Relaxed structures: CaLaNi4Ge2

One point defect at a time was put into CaLaNi4Ge2: Ca-on-La antisite; La interstitial. The perfect cell has 32 atoms. Its lattice was held, and the atoms relaxed.

A neutral Ca-on-La antisite in CaLaNi4Ge2 (P-6m2), 32-atom cell, relaxed in r2SCAN:
{"group": "P-6m2", "cell": {"a": 8.169, "c": 9.814}, "sites": [["Ca", "1a", 0, 0, 0], ["Ca", "1f", "2/3", "1/3", 0.5], ["Ca", "3j", 0.5016, 0.0031, 0], ["Ge", "2h", "1/3", "2/3", 0.2454], ["Ge", "6n", 0.3338, 0.1669, 0.2455], ["La", "3k", 0.1668, 0.3336, 0.5], ["Ni", "2g", 0, 0, 0.2905], ["Ni", "2i", "2/3", "1/3", 0.2143], ["Ni", "6n", 0.0006, 0.5003, 0.2892], ["Ni", "6n", 0.1665, 0.333, 0.207]]}

A neutral Ca-on-La antisite in CaLaNi4Ge2 (P-6m2), 32-atom cell, relaxed in PBEsol:
{"group": "P-6m2", "cell": {"a": 8.132, "c": 9.68}, "sites": [["Ca", "1b", 0, 0, 0.5], ["Ca", "1c", "1/3", "2/3", 0], ["Ca", "3j", 0.33, 0.165, 0], ["Ge", "2i", "2/3", "1/3", 0.2463], ["Ge", "6n", 0.1665, 0.3329, 0.2463], ["La", "3k", 0.5003, 0.0006, 0.5], ["Ni", "2g", 0, 0, 0.2128], ["Ni", "2h", "1/3", "2/3", 0.2922], ["Ni", "6n", 0.0003, 0.5002, 0.2055], ["Ni", "6n", 0.334, 0.167, 0.2909]]}

A neutral La interstitial in CaLaNi4Ge2 (P-6m2), 32-atom cell, relaxed in r2SCAN:
{"group": "Amm2", "cell": {"a": 9.814, "b": 8.169, "c": 14.15}, "sites": [["Ca", "2a", 0, 0, 0.1743], ["Ca", "2a", 0, 0, 0.4925], ["Ca", "4d", 0, 0.198, 0.7561], ["Ge", "4c", 0.2481, 0, 0.6603], ["Ge", "4c", 0.29, 0, 0.1602], ["Ge", "8f", 0.2488, 0.2467, 0.4119], ["La", "2a", 0, 0, 0.9704], ["La", "2b", 0.5, 0, 0.3293], ["La", "2b", 0.5, 0, 0.8289], ["La", "4e", 0.5, 0.2431, 0.5776], ["Ni", "4c", 0.1986, 0, 0.3259], ["Ni", "4c", 0.211, 0, 0.8286], ["Ni", "4c", 0.2885, 0, 0.4955], ["Ni", "4c", 0.2935, 0, 0.9945], ["Ni", "8f", 0.1958, 0.2459, 0.079], ["Ni", "8f", 0.2826, 0.2486, 0.2442]]}

A neutral La interstitial in CaLaNi4Ge2 (P-6m2), 32-atom cell, relaxed in PBEsol:
{"group": "Amm2", "cell": {"a": 9.68, "b": 8.132, "c": 14.085}, "sites": [["Ca", "2a", 0, 0, 0.174], ["Ca", "2a", 0, 0, 0.4925], ["Ca", "4d", 0, 0.1982, 0.7568], ["Ge", "4c", 0.2487, 0, 0.66], ["Ge", "4c", 0.2931, 0, 0.1603], ["Ge", "8f", 0.2491, 0.2468, 0.412], ["La", "2a", 0, 0, 0.9707], ["La", "2b", 0.5, 0, 0.3303], ["La", "2b", 0.5, 0, 0.8281], ["La", "4e", 0.5, 0.2419, 0.5772], ["Ni", "4c", 0.1975, 0, 0.3257], ["Ni", "4c", 0.2115, 0, 0.8287], ["Ni", "4c", 0.2899, 0, 0.4954], ["Ni", "4c", 0.2951, 0, 0.9945], ["Ni", "8f", 0.1939, 0.245, 0.079], ["Ni", "8f", 0.2839, 0.2487, 0.2441]]}
